Relaxed structures: GeSi5N8

In GeSi5N8, one Si atom in 10 (site 1 of 2) was replaced by Al or Ga. All runs used one cell of 28 atoms, in which the atoms and the lattice relaxed.

Al substituting for Si (site 1 of 2) in GeSi5N8 (I-4), 1 in 10, relaxed in PBEsol (VASP):
28
Lattice="-0.0063 6.5607 -0.0004 6.5145 -0.0063 0.0057 -0.0057 0.0004 -6.5706" pbc="T T T"
Si 0.005 0.023 -6.542
N 3.49 1.504 -6.006
N 3.04 5.067 -6.004
Si 4.879 2.485 -5.731
Si 1.62 4.097 -5.735
N 6.271 1.452 -5.536
N 0.19 5.123 -5.545
Ge 3.241 0.014 -4.961
N 1.816 3.087 -4.295
N 4.665 3.475 -4.314
Si 0.789 1.651 -4.133
Si 5.684 4.895 -4.104
N 1.765 0.262 -3.953
N 4.712 6.329 -3.873
Si 3.264 3.263 -3.273
N 6.292 1.758 -2.704
N 0.131 4.725 -2.708
Si 4.883 0.766 -2.449
Al 1.628 5.771 -2.439
N 3.463 1.81 -2.27
N 3.13 4.663 -2.27
Ge 6.503 3.257 -1.652
N 5.087 6.339 -0.998
N 1.432 0.269 -0.915
Si 2.454 1.652 -0.817
Si 4.07 4.894 -0.842
N 1.479 3.083 -0.579
N 5.055 3.491 -0.552

Ga substituting for Si (site 1 of 2) in GeSi5N8 (I-4), 1 in 10, relaxed in PBEsol (VASP):
28
Lattice="-0.0084 6.5906 -0.0002 6.5179 -0.0083 0.0072 -0.0073 0.0002 -6.5729" pbc="T T T"
Si -0.001 0.03 -6.531
N 3.496 1.514 -6.012
N 3.039 5.094 -6.011
Si 4.88 2.495 -5.731
Si 1.618 4.124 -5.737
N 6.266 1.459 -5.532
N 0.186 5.152 -5.541
Ge 3.246 0.019 -4.978
N 1.812 3.107 -4.296
N 4.662 3.486 -4.32
Si 0.783 1.67 -4.136
Si 5.669 4.911 -4.109
N 1.768 0.285 -3.982
N 4.704 6.351 -3.873
Si 3.266 3.264 -3.278
N 6.293 1.757 -2.701
N 0.1 4.72 -2.713
Si 4.884 0.762 -2.449
Ga 1.629 5.795 -2.435
N 3.464 1.811 -2.273
N 3.159 4.655 -2.264
Ge 6.504 3.255 -1.648
N 5.093 6.362 -0.996
N 1.427 0.298 -0.888
Si 2.458 1.673 -0.815
Si 4.085 4.909 -0.836
N 1.482 3.104 -0.578
N 5.064 3.504 -0.543
